Relaxed structures: InGa2Al3Sb6

In InGa2Al3Sb6, one Ga atom in 8 (site 1 of 2) was replaced by Zn, Tl or Pb. All runs used one cell of 48 atoms, in which the atoms and the lattice relaxed.

Zn substituting for Ga (site 1 of 2) in InGa2Al3Sb6 (Pm), 1 in 8, relaxed in r2SCAN:
48
Lattice="-6.2247 8.7678 0.0012 -6.2247 -8.7678 0.0012 6.2222 0 13.2119" pbc="T T T"
In -6.232 -4.37 0.007
Sb -4.493 -2.178 0.012
In -6.263 0 0.03
In -0.008 0 0.015
Sb -4.493 2.178 0.012
In -6.232 4.37 0.007
Sb -7.801 -4.369 2.341
Al -9.333 -2.167 2.277
Al -3.116 -2.21 2.308
Sb -1.593 0 2.341
Al -9.333 2.167 2.277
Al -3.116 2.21 2.308
Sb -7.801 4.369 2.341
Sb -7.794 0 2.37
Sb -4.699 -6.579 4.446
Sb -4.717 -2.166 4.442
Sb -4.717 2.166 4.442
Sb -4.699 6.579 4.446
Ga -6.209 -4.369 4.471
Zn -6.23 0 4.474
Ga -0.011 0 4.471
Ga -6.209 4.369 4.471
Ga -3.119 -6.602 6.607
Sb -1.587 -4.397 6.596
Ga -3.131 -2.21 6.567
Sb -7.801 0 6.572
Sb -1.603 0 6.596
Ga -3.131 2.21 6.567
Sb -1.587 4.397 6.596
Ga -3.119 6.602 6.607
Al -0.001 -4.393 8.746
Al -6.247 0 8.731
Al -0.003 0 8.739
Al -0.001 4.393 8.746
Sb -4.687 -2.184 8.753
Sb 1.529 -2.197 8.769
Sb -4.687 2.184 8.753
Sb 1.529 2.197 8.769
Sb -1.593 -4.384 10.888
Al -3.115 -2.189 10.926
Al 3.111 -2.188 10.938
Sb -1.587 0 10.884
Sb 4.64 0 10.893
Al -3.115 2.189 10.926
Al 3.111 2.188 10.938
Sb -1.593 4.384 10.888
Sb -4.505 -2.2 13.209
Sb -4.505 2.2 13.209

Zn substituting for Ga (site 1 of 2) in InGa2Al3Sb6 (Pm), 1 in 8, relaxed in PBEsol:
48
Lattice="-6.1987 8.7307 0.0012 -6.1987 -8.7307 0.0012 6.1962 0 13.1612" pbc="T T T"
In -6.208 -4.35 0.009
Sb -4.477 -2.167 0.013
In -6.241 0 0.032
In -0.011 0 0.018
Sb -4.477 2.167 0.013
In -6.208 4.35 0.009
Sb -7.766 -4.349 2.333
Al -9.295 -2.156 2.269
Al -3.105 -2.202 2.302
Sb -1.585 0 2.333
Al -9.295 2.156 2.269
Al -3.105 2.202 2.302
Sb -7.766 4.349 2.333
Sb -7.753 0 2.37
Sb -4.68 -6.551 4.431
Sb -4.704 -2.15 4.427
Sb -4.704 2.15 4.427
Sb -4.68 6.551 4.431
Ga -6.18 -4.35 4.455
Zn -6.2 0 4.46
Ga -0.01 0 4.456
Ga -6.18 4.35 4.455
Ga -3.116 -2.202 6.538
Sb -7.767 0 6.538
Ga -3.116 2.202 6.538
Ga -3.104 -6.575 6.58
Sb -1.582 -4.379 6.568
Sb -1.6 0 6.57
Sb -1.582 4.379 6.568
Ga -3.104 6.575 6.58
Al -0.001 -4.376 8.711
Sb -4.665 -2.174 8.714
Sb 1.525 -2.188 8.731
Al -6.222 0 8.694
Al -0.003 0 8.704
Sb -4.665 2.174 8.714
Sb 1.525 2.188 8.731
Al -0.001 4.376 8.711
Sb -1.585 -4.366 10.849
Sb -1.577 0 10.846
Sb -1.585 4.366 10.849
Al -3.104 -2.179 10.883
Al 3.096 -2.178 10.895
Sb 4.624 0 10.854
Al -3.104 2.179 10.883
Al 3.096 2.178 10.895
Sb -4.489 -2.191 13.158
Sb -4.489 2.191 13.158

Tl substituting for Ga (site 1 of 2) in InGa2Al3Sb6 (Pm), 1 in 8, relaxed in r2SCAN:
48
Lattice="-6.2405 8.8264 0.0009 -6.2405 -8.8264 0.0009 6.2386 0 13.2565" pbc="T T T"
Sb -4.503 -2.201 0.003
In 0.001 0 0.029
Sb -4.503 2.201 0.003
Sb -7.937 0 2.203
Sb -7.806 -4.389 2.327
Al -9.389 -2.227 2.266
Al -3.076 -2.235 2.271
Al -9.389 2.227 2.266
Al -3.076 2.235 2.271
Sb -7.806 4.389 2.327
Sb -1.598 0 2.352
Sb -4.717 -6.641 4.458
Ga -6.245 -4.451 4.482
Sb -4.616 -2.346 4.455
Tl -6.236 0 4.481
Ga -0.009 0 4.482
Sb -4.616 2.346 4.455
Ga -6.245 4.451 4.482
Sb -4.717 6.641 4.458
Ga -3.169 -6.601 6.645
Sb -1.574 -4.435 6.636
Ga -3.1 -2.233 6.638
Sb -1.6 0 6.614
Ga -3.1 2.233 6.638
Sb -1.574 4.435 6.636
Ga -3.169 6.601 6.645
Sb -7.94 0 6.754
Al -0.003 -4.432 8.798
Sb -4.698 -2.199 8.795
Sb 1.514 -2.219 8.818
Al -6.246 0 8.813
Al -0.009 0 8.764
Sb -4.698 2.199 8.795
Sb 1.514 2.219 8.818
Al -0.003 4.432 8.798
Sb -1.615 -4.413 10.924
Sb -1.596 0 10.905
Sb -1.615 4.413 10.924
Al -3.12 -2.2 10.969
Al 3.123 -2.199 10.977
Sb 4.65 0 10.955
Al -3.12 2.2 10.969
Al 3.123 2.199 10.977
In -0.002 -4.391 13.238
Sb -4.537 -2.223 13.239
In 0.005 0 13.225
Sb -4.537 2.223 13.239
In -0.002 4.391 13.238

Tl substituting for Ga (site 1 of 2) in InGa2Al3Sb6 (Pm), 1 in 8, relaxed in PBEsol:
48
Lattice="-6.2134 8.7931 0.0008 -6.2134 -8.7931 0.0008 6.2118 0 13.2069" pbc="T T T"
Sb -4.487 -2.192 0.003
In 0 0 0.033
Sb -4.487 2.192 0.003
Sb -7.902 0 2.195
Sb -7.768 -4.373 2.317
Al -9.35 -2.221 2.259
Al -3.064 -2.228 2.262
Sb -1.59 0 2.344
Al -9.35 2.221 2.259
Al -3.064 2.228 2.262
Sb -7.768 4.373 2.317
Sb -4.697 -6.615 4.444
Sb -4.597 -2.336 4.44
Sb -4.597 2.336 4.44
Sb -4.697 6.615 4.444
Ga -6.216 -4.435 4.467
Tl -6.21 0 4.464
Ga -0.007 0 4.466
Ga -6.216 4.435 4.467
Ga -3.153 -6.575 6.619
Sb -1.568 -4.419 6.61
Ga -3.084 -2.225 6.612
Sb -1.596 0 6.586
Ga -3.084 2.225 6.612
Sb -1.568 4.419 6.61
Ga -3.153 6.575 6.619
Sb -7.907 0 6.727
Al -0.007 0 8.728
Al -0.002 -4.416 8.766
Sb -4.675 -2.191 8.759
Sb 1.508 -2.211 8.783
Al -6.216 0 8.779
Sb -4.675 2.191 8.759
Sb 1.508 2.211 8.783
Al -0.002 4.416 8.766
Sb -1.609 -4.397 10.886
Al -3.107 -2.19 10.928
Al 3.109 -2.189 10.935
Sb -1.585 0 10.866
Sb 4.635 0 10.917
Al -3.107 2.19 10.928
Al 3.109 2.189 10.935
Sb -1.609 4.397 10.886
In -0.004 -4.374 13.187
Sb -4.521 -2.214 13.19
In 0.004 0 13.178
Sb -4.521 2.214 13.19
In -0.004 4.374 13.187

Pb substituting for Ga (site 1 of 2) in InGa2Al3Sb6 (Pm), 1 in 8, relaxed in r2SCAN:
48
Lattice="-6.2588 8.8553 0.0028 -6.2588 -8.8553 0.0028 6.253 0 13.2648" pbc="T T T"
In -0.004 0 0.03
Sb -8.015 0 2.154
Sb -7.826 -4.403 2.319
Al -9.43 -2.253 2.27
Al -3.074 -2.25 2.259
Al -3.074 2.25 2.259
Al -9.43 2.253 2.27
Sb -7.826 4.403 2.319
Sb -1.611 0 2.358
Sb -4.736 -6.664 4.464
Ga -6.285 -4.493 4.49
Sb -4.583 -2.455 4.458
Pb -6.224 0 4.472
Ga -0.006 0 4.483
Sb -4.583 2.455 4.458
Ga -6.285 4.493 4.49
Sb -4.736 6.664 4.464
Sb -1.612 0 6.614
Ga -3.193 -6.607 6.657
Sb -1.577 -4.452 6.657
Ga -3.1 -2.247 6.662
Ga -3.1 2.247 6.662
Sb -1.577 4.452 6.657
Ga -3.193 6.607 6.657
Sb -8.009 0 6.8
Al -0.002 -4.45 8.819
Sb -4.713 -2.204 8.809
Sb 1.509 -2.227 8.828
Al -6.261 0 8.824
Al -0.015 0 8.767
Sb -4.713 2.204 8.809
Sb 1.509 2.227 8.828
Al -0.002 4.45 8.819
Sb -1.632 -4.428 10.934
Sb -1.602 0 10.912
Sb -1.632 4.428 10.934
Al -3.128 -2.204 10.982
Al 3.132 -2.203 10.981
Sb 4.662 0 10.956
Al -3.128 2.204 10.982
Al 3.132 2.203 10.981
In 0.002 -4.404 13.24
In 0.011 0 13.226
In 0.002 4.404 13.24
Sb -4.557 -2.227 13.25
Sb 1.74 -2.206 13.265
Sb -4.557 2.227 13.25
Sb 1.74 2.206 13.265

Pb substituting for Ga (site 1 of 2) in InGa2Al3Sb6 (Pm), 1 in 8, relaxed in PBEsol:
48
Lattice="-6.2349 8.8199 0.0027 -6.2349 -8.8199 0.0027 6.2292 0 13.2186" pbc="T T T"
In -0.006 0 0.03
Sb -7.984 0 2.146
Al -3.065 -2.236 2.247
Al -3.065 2.236 2.247
Sb -7.795 -4.389 2.31
Al -9.396 -2.25 2.266
Sb -1.602 0 2.349
Al -9.396 2.25 2.266
Sb -7.795 4.389 2.31
Sb -4.569 -2.434 4.444
Sb -4.569 2.434 4.444
Sb -4.719 -6.632 4.452
Ga -6.266 -4.472 4.476
Pb -6.209 0 4.457
Ga -0.003 0 4.467
Ga -6.266 4.472 4.476
Sb -4.719 6.632 4.452
Ga -3.178 -6.576 6.63
Sb -1.574 -4.432 6.633
Ga -3.087 -2.233 6.641
Sb -1.606 0 6.588
Ga -3.087 2.233 6.641
Sb -1.574 4.432 6.633
Ga -3.178 6.576 6.63
Sb -7.979 0 6.777
Al -0.011 0 8.734
Al -0.001 -4.431 8.789
Sb -4.692 -2.197 8.776
Sb 1.508 -2.217 8.793
Al -6.23 0 8.793
Sb -4.692 2.197 8.776
Sb 1.508 2.217 8.793
Al -0.001 4.431 8.789
Sb -1.626 -4.41 10.899
Al -3.115 -2.193 10.945
Al 3.12 -2.192 10.941
Sb -1.592 0 10.876
Sb 4.648 0 10.918
Al -3.115 2.193 10.945
Al 3.12 2.192 10.941
Sb -1.626 4.41 10.899
In 0.002 -4.39 13.193
Sb -4.539 -2.214 13.205
Sb 1.729 -2.198 13.216
In 0.012 0 13.18
Sb -4.539 2.214 13.205
Sb 1.729 2.198 13.216
In 0.002 4.39 13.193
